Relaxed structures from a DFT study of Hf on Dy's site in Dy2O3 (Ia-3)

They can include metastable forms and reference structures, such as a clean host or a free molecule. Learned potentials proposed many of the starting structures, and made any amorphous part.

A periodic cell (Dy31HfO48, charge -1), relaxed in HSE06:
80
Lattice="0 0 -10.5989 0 10.5989 0 10.5989 0 0" pbc="T T T"
Dy 7.96 2.299 -10.592
Dy 5.279 5.283 -10.597
Hf 0.169 0.17 -10.429
Dy 2.518 2.902 -10.434
O 3.968 1.408 -9.644
O 6.812 3.942 -9.553
O 1.503 6.705 -9.563
O 9.224 9.321 -9.619
O 9.54 1.435 -9.27
O 0.955 3.968 -9.191
O 6.34 6.836 -9.234
O 4.215 9.132 -9.242
O 1.329 9.541 -9.164
O 6.705 1.036 -9.096
O 3.906 4.258 -9.077
O 9.218 6.401 -9.107
Dy 5.32 2.662 -8.304
Dy 0.007 7.96 -8.3
Dy 2.902 0.165 -8.08
Dy 8.306 10.581 -7.955
Dy 2.295 5.32 -7.937
Dy 7.623 5.32 -7.945
Dy 0.165 2.519 -7.697
Dy 5.256 7.984 -7.611
O 9.242 4.271 -6.817
O 3.924 6.36 -6.784
O 6.67 9.554 -6.807
O 4.258 1.523 -6.693
O 6.359 3.815 -6.675
O 1.045 6.812 -6.657
O 9.549 9.088 -6.667
O 1.407 0.956 -6.631
O 9.131 1.357 -6.383
O 1.522 3.907 -6.341
O 6.784 6.683 -6.342
O 3.781 9.243 -6.328
Dy 5.283 0.003 -5.32
Dy 2.661 2.295 -5.279
Dy 7.984 2.988 -5.343
Dy 0.002 5.279 -5.316
Dy 5.296 5.296 -5.303
Dy 2.654 7.623 -5.28
Dy 7.942 8.284 -5.297
Dy 10.589 10.593 -5.265
O 6.835 1.366 -4.258
O 3.815 3.924 -4.239
O 9.111 6.675 -4.248
O 1.491 9.218 -4.198
O 1.035 1.503 -3.894
O 9.554 3.792 -3.929
O 4.257 6.785 -3.916
O 6.351 9.111 -3.924
O 3.941 1.046 -3.787
O 6.683 4.257 -3.815
O 1.365 6.341 -3.764
O 9.225 9.533 -3.782
Dy 5.319 2.654 -2.976
Dy -0.001 7.967 -2.946
Dy 8.283 5.303 -2.656
Dy 2.298 0.007 -2.639
Dy 7.652 -0.001 -2.632
Dy 2.988 5.256 -2.615
Dy 10.58 2.644 -2.293
Dy 5.302 7.943 -2.315
O 1.357 4.215 -1.468
O 6.675 6.351 -1.488
O 3.932 9.55 -1.511
O 9.321 0.98 -1.374
O 6.402 1.492 -1.381
O 4.271 3.782 -1.356
O 9.532 6.817 -1.374
O 0.979 9.225 -1.278
O 1.435 1.329 -1.058
O 6.816 9.225 -1.067
O 9.088 3.932 -1.05
O 3.791 6.67 -1.045
Dy 10.593 5.334 -0.01
Dy 7.967 7.653 -0.001
Dy 2.644 8.306 -0.019
Dy 5.334 10.589 -0.006

A periodic cell (Dy31HfO48, charge +1), relaxed in DD-RSH-CAM:
80
Lattice="0 0 -10.5989 0 10.5989 0 10.5989 0 0" pbc="T T T"
Dy 7.962 2.284 -10.582
Dy 2.648 2.984 -10.579
O 9.21 9.301 -9.698
O 3.82 1.377 -9.556
O 6.813 3.921 -9.558
O 1.494 6.705 -9.56
O 9.7 1.382 -9.305
O 1.045 3.822 -9.226
O 6.352 6.809 -9.24
O 4.204 9.104 -9.237
O 1.297 9.7 -9.214
O 6.705 1.041 -9.107
O 3.922 4.247 -9.104
O 9.232 6.393 -9.107
Dy 5.313 2.653 -8.29
Dy 0.019 7.963 -8.319
Dy 2.985 0.026 -7.952
Dy 7.616 5.312 -7.953
Dy 8.312 10.58 -7.965
Dy 2.311 5.314 -7.946
Dy 0.022 2.649 -7.618
Dy 5.284 7.95 -7.62
O 1.375 1.046 -6.778
O 9.236 4.247 -6.811
O 3.921 6.353 -6.79
O 6.677 9.554 -6.818
O 4.247 1.499 -6.677
O 6.353 3.811 -6.68
O 1.042 6.815 -6.681
O 9.557 9.104 -6.709
O 9.104 1.364 -6.396
O 1.496 3.923 -6.354
O 6.787 6.677 -6.357
O 3.788 9.235 -6.355
Dy 5.298 0 -5.304
Dy 10.597 -0.001 -5.301
Dy 2.654 2.311 -5.286
Dy 7.949 2.981 -5.316
Dy 0 5.299 -5.302
Dy 5.299 5.3 -5.301
Dy 2.647 7.615 -5.288
Dy 7.942 8.287 -5.316
O 9.101 6.675 -4.251
O 6.808 1.361 -4.248
O 3.81 3.922 -4.247
O 1.494 9.233 -4.209
O 1.04 1.494 -3.896
O 9.554 3.784 -3.924
O 4.243 6.787 -3.923
O 6.349 9.102 -3.927
O 3.92 1.042 -3.787
O 6.676 4.243 -3.813
O 1.36 6.353 -3.791
O 9.221 9.553 -3.826
Dy 5.311 2.647 -2.984
Dy 10.572 7.952 -2.984
Dy 2.979 5.286 -2.65
Dy 8.285 5.285 -2.658
Dy 2.282 0.019 -2.638
Dy 7.616 10.572 -2.649
Dy 10.579 2.635 -2.289
Dy 5.285 7.944 -2.314
O 1.362 4.205 -1.498
O 6.673 6.35 -1.499
O 3.892 9.557 -1.497
O 9.3 0.901 -1.387
O 6.392 1.495 -1.367
O 4.246 3.791 -1.365
O 9.552 6.774 -1.379
O 0.902 9.212 -1.302
O 9.103 3.893 -1.044
O 3.783 6.679 -1.046
O 6.773 9.223 -1.047
O 1.381 1.296 -0.901
Dy 5.298 0.001 -0.003
Dy -0.001 5.299 -0.002
Dy 5.297 5.3 -0.002
Dy 7.952 7.616 -0.029
Dy 2.633 8.314 -0.022
Hf 10.597 10.594 -0.003

A periodic cell (Dy31HfO48, charge -1), relaxed in DD-RSH-CAM:
80
Lattice="0 0 -10.5989 0 10.5989 0 10.5989 0 0" pbc="T T T"
Dy 7.962 2.298 -10.591
Dy 5.28 5.284 -10.596
Hf 0.164 0.165 -10.435
Dy 2.52 2.898 -10.436
O 3.971 1.407 -9.641
O 6.811 3.94 -9.551
O 1.501 6.707 -9.561
O 9.231 9.324 -9.621
O 9.543 1.424 -9.275
O 0.959 3.971 -9.192
O 6.344 6.835 -9.233
O 4.211 9.133 -9.242
O 1.323 9.544 -9.175
O 6.707 1.038 -9.098
O 3.906 4.256 -9.08
O 9.218 6.406 -9.11
Dy 5.319 2.662 -8.302
Dy 0.008 7.962 -8.301
Dy 2.898 0.164 -8.079
Dy 8.306 10.58 -7.957
Dy 2.296 5.319 -7.938
Dy 7.624 5.321 -7.945
Dy 0.163 2.52 -7.7
Dy 5.257 7.984 -7.612
O 9.24 4.271 -6.814
O 3.923 6.363 -6.781
O 6.671 9.552 -6.805
O 4.256 1.52 -6.693
O 6.362 3.818 -6.676
O 1.048 6.811 -6.659
O 9.547 9.091 -6.67
O 1.407 0.959 -6.628
O 9.133 1.357 -6.387
O 1.52 3.907 -6.343
O 6.782 6.685 -6.344
O 3.785 9.241 -6.328
Dy 5.284 0.003 -5.319
Dy 2.661 2.297 -5.28
Dy 7.984 2.987 -5.342
Dy 0.002 5.28 -5.315
Dy 5.296 5.296 -5.303
Dy 2.653 7.624 -5.279
Dy 7.943 8.283 -5.297
Dy 10.589 10.593 -5.265
O 6.834 1.366 -4.255
O 3.817 3.923 -4.237
O 9.112 6.677 -4.245
O 1.489 9.218 -4.193
O 1.037 1.501 -3.892
O 9.552 3.794 -3.927
O 4.255 6.782 -3.915
O 6.354 9.113 -3.922
O 3.94 1.048 -3.788
O 6.684 4.255 -3.817
O 1.366 6.344 -3.765
O 9.223 9.531 -3.786
Dy 5.32 2.654 -2.975
Dy 10.596 7.969 -2.945
Dy 8.283 5.302 -2.656
Dy 2.297 0.008 -2.637
Dy 2.987 5.257 -2.615
Dy 7.654 10.597 -2.63
Dy 10.579 2.642 -2.293
Dy 5.302 7.943 -2.316
O 1.357 4.211 -1.466
O 6.677 6.354 -1.486
O 3.929 9.548 -1.508
O 9.323 0.978 -1.368
O 6.406 1.489 -1.381
O 4.271 3.785 -1.359
O 9.531 6.813 -1.375
O 0.978 9.231 -1.275
O 1.423 1.324 -1.056
O 9.09 3.929 -1.051
O 6.813 9.224 -1.068
O 3.793 6.672 -1.047
Dy 10.593 5.333 -0.009
Dy 7.969 7.654 -0.002
Dy 2.642 8.306 -0.019
Dy 5.333 10.59 -0.006
